Relaxed structures: V2In

Films of V2In with (100) faces were cut to different thicknesses. Each has the bulk's composition, and bare surfaces. The in-plane lattice was held at the bulk's, and all atoms relaxed.

The (100) surface of V2In (I4/mmm), 4.7 Å film, relaxed in r2SCAN:
9
Lattice="9.3884 0 0 0 3.1847 0 0 0 16.1635" pbc="T T F"
In 4.694 1.592 6.176
V 1.943 1.592 6.948
V 7.445 1.592 6.948
In 0 0 8.082
V 3.3 0 8.082
V 6.088 0 8.082
V 1.943 1.592 9.216
V 7.445 1.592 9.216
In 4.694 1.592 9.987

The (100) surface of V2In (I4/mmm), 4.7 Å film, relaxed in PBEsol:
9
Lattice="9.3162 0 0 0 3.1635 0 0 0 16.1635" pbc="T T F"
In 4.658 1.582 6.156
V 1.94 1.582 6.955
V 7.376 1.582 6.955
In 0 0 8.082
V 3.29 0 8.082
V 6.026 0 8.082
V 1.94 1.582 9.208
V 7.376 1.582 9.208
In 4.658 1.582 10.007

The (100) surface of V2In (I4/mmm), 6.3 Å film, relaxed in r2SCAN:
12
Lattice="9.3884 0 0 0 3.1847 0 0 0 17.7453" pbc="T T F"
In 4.694 1.592 6.435
V 1.888 1.592 6.718
V 7.5 1.592 6.718
In 0 0 7.99
V 2.96 0 8.081
V 6.429 0 8.081
V 1.735 1.592 9.665
V 7.654 1.592 9.665
In 4.694 1.592 9.755
V 2.806 0 11.028
V 6.582 0 11.028
In 0 0 11.31

The (100) surface of V2In (I4/mmm), 6.3 Å film, relaxed in PBEsol:
12
Lattice="9.3162 0 0 0 3.1635 0 0 0 17.7453" pbc="T T F"
In 4.658 1.582 6.436
V 1.87 1.582 6.729
V 7.446 1.582 6.729
In 0 0 8.008
V 2.932 0 8.079
V 6.384 0 8.079
V 1.726 1.582 9.666
In 4.658 1.582 9.738
V 7.59 1.582 9.666
V 2.788 0 11.016
V 6.528 0 11.016
In 0 0 11.31

The (100) surface of V2In (I4/mmm), 7.9 Å film, relaxed in r2SCAN:
15
Lattice="9.3884 0 0 0 3.1847 0 0 0 19.3271" pbc="T T F"
In 4.694 1.592 6.416
V 1.882 1.592 6.625
V 7.506 1.592 6.625
In 0 0 7.983
V 2.865 0 8.073
V 6.524 0 8.073
V 1.745 1.592 9.664
In 4.694 1.592 9.664
V 7.644 1.592 9.664
In 0 0 11.344
V 2.865 0 11.254
V 6.524 0 11.254
V 1.882 1.592 12.702
V 7.506 1.592 12.702
In 4.694 1.592 12.911

The (100) surface of V2In (I4/mmm), 7.9 Å film, relaxed in PBEsol:
15
Lattice="9.3162 0 0 0 3.1635 0 0 0 19.3271" pbc="T T F"
In 4.658 1.582 6.435
V 1.856 1.582 6.661
V 7.46 1.582 6.661
In 0 0 8.017
V 2.845 0 8.082
V 6.472 0 8.082
V 1.744 1.582 9.664
In 4.658 1.582 9.664
V 7.572 1.582 9.664
V 2.845 0 11.245
V 6.472 0 11.245
In 0 0 11.31
V 1.856 1.582 12.666
V 7.46 1.582 12.666
In 4.658 1.582 12.892
